Relaxed structures: Ni2GeSi

Biaxial strain was applied to Ni2GeSi in the (001) plane. Positive strain is tensile. Indices refer to the conventional cell of the ordered crystal (Pmn21). The atoms and the rest of the lattice relaxed, so that the only stress is the imposed one.

Ni2GeSi (Pmn21), -1.5% biaxial strain in the (001) plane, relaxed in PBE (VASP):
{"group": "Pmn2_1", "cell": {"a": 3.344, "b": 5.261, "c": 5.832}, "sites": [["Ge", "2a", 0, 0.4358, 0.0804], ["Ni", "2a", 0, 0.2446, 0.6908], ["Ni", "2a", 0, 0.7688, 0.8105], ["Si", "2a", 0, 0.9353, 0.4183]]}

Ni2GeSi (Pmn21), +1.5% biaxial strain in the (001) plane, relaxed in PBE (VASP):
{"group": "Pmn2_1", "cell": {"a": 3.445, "b": 5.421, "c": 5.629}, "sites": [["Ge", "2a", 0, 0.4374, 0.0873], ["Ni", "2a", 0, 0.2428, 0.6879], ["Ni", "2a", 0, 0.7718, 0.8129], ["Si", "2a", 0, 0.9339, 0.4119]]}

Ni2GeSi (Pmn21), +3% biaxial strain in the (001) plane, relaxed in PBE (VASP):
{"group": "Pmn2_1", "cell": {"a": 3.496, "b": 5.501, "c": 5.536}, "sites": [["Ge", "2a", 0, 0.4383, 0.0908], ["Ni", "2a", 0, 0.2415, 0.6871], ["Ni", "2a", 0, 0.7729, 0.8137], ["Si", "2a", 0, 0.9338, 0.4085]]}

Ni2GeSi (Pmn21), +3% biaxial strain in the (001) plane, other dimensions held, relaxed in PBE (VASP):
{"group": "Pmn2_1", "cell": {"a": 3.496, "b": 5.501, "c": 5.727}, "sites": [["Ge", "2a", 0, 0.44, 0.0864], ["Ni", "2a", 0, 0.2396, 0.6904], ["Ni", "2a", 0, 0.7706, 0.8107], ["Si", "2a", 0, 0.9365, 0.4125]]}
